Relaxed structures: InAl2N3

In InAl2N3, one N atom in 18 (site 4 of 6) was replaced by C, O or Se. All runs used one cell of 36 atoms, in which the atoms and the lattice relaxed.

C substituting for N (site 4 of 6) in InAl2N3 (P3m1), 1 in 18, spin-polarized, relaxed in PBEsol (VASP):
{"group": "P31m", "cell": {"a": 5.61, "c": 16.007}, "sites": [["Al", "1a", 0, 0, 0.0074], ["Al", "1a", 0, 0, 0.3106], ["Al", "2b", "1/3", "2/3", 0.0064], ["Al", "2b", "1/3", "2/3", 0.3144], ["Al", "3c", 0, 0.6648, 0.1599], ["Al", "3c", 0, 0.6677, 0.8535], ["C", "1a", 0, 0, 0.4325], ["In", "1a", 0, 0, 0.6801], ["In", "2b", "1/3", "2/3", 0.6834], ["In", "3c", 0, 0.6676, 0.4921], ["N", "1a", 0, 0, 0.1256], ["N", "1a", 0, 0, 0.8179], ["N", "2b", "1/3", "2/3", 0.1242], ["N", "2b", "1/3", "2/3", 0.4335], ["N", "2b", "1/3", "2/3", 0.8198], ["N", "3c", 0, 0.6631, 0.6259], ["N", "3c", 0, 0.6634, 0.2779], ["N", "3c", 0, 0.6675, 0.9716]]}

O substituting for N (site 4 of 6) in InAl2N3 (P3m1), 1 in 18, spin-polarized, relaxed in PBEsol (VASP):
{"group": "P31m", "cell": {"a": 5.596, "c": 15.985}, "sites": [["Al", "1a", 0, 0, 0.6911], ["Al", "1a", 0, 0, 0.9926], ["Al", "2b", "1/3", "2/3", 0.6865], ["Al", "2b", "1/3", "2/3", 0.9929], ["Al", "3c", 0, 0.6657, 0.8402], ["Al", "3c", 0, 0.6665, 0.1455], ["In", "1a", 0, 0, 0.3167], ["In", "2b", "1/3", "2/3", 0.3178], ["In", "3c", 0, 0.664, 0.5086], ["N", "1a", 0, 0, 0.1788], ["N", "1a", 0, 0, 0.8734], ["N", "2b", "1/3", "2/3", 0.1789], ["N", "2b", "1/3", "2/3", 0.5686], ["N", "2b", "1/3", "2/3", 0.874], ["N", "3c", 0, 0.6666, 0.7211], ["N", "3c", 0, 0.6669, 0.0264], ["N", "3c", 0, 0.6688, 0.3762], ["O", "1a", 0, 0, 0.5759]]}

Se substituting for N (site 4 of 6) in InAl2N3 (P3m1), 1 in 18, spin-polarized, relaxed in PBEsol (VASP):
{"group": "P31m", "cell": {"a": 5.672, "c": 16.146}, "sites": [["Al", "1a", 0, 0, 0.0089], ["Al", "1a", 0, 0, 0.2799], ["Al", "2b", "1/3", "2/3", 0.0035], ["Al", "2b", "1/3", "2/3", 0.3114], ["Al", "3c", 0, 0.3293, 0.8565], ["Al", "3c", 0, 0.3459, 0.1544], ["In", "1a", 0, 0, 0.6807], ["In", "2b", "1/3", "2/3", 0.6902], ["In", "3c", 0, 0.389, 0.5003], ["N", "1a", 0, 0, 0.1296], ["N", "1a", 0, 0, 0.8219], ["N", "2b", "1/3", "2/3", 0.1207], ["N", "2b", "1/3", "2/3", 0.4288], ["N", "2b", "1/3", "2/3", 0.8274], ["N", "3c", 0, 0.3295, 0.9747], ["N", "3c", 0, 0.3413, 0.2718], ["N", "3c", 0, 0.3418, 0.6308], ["Se", "1a", 0, 0, 0.4295]]}
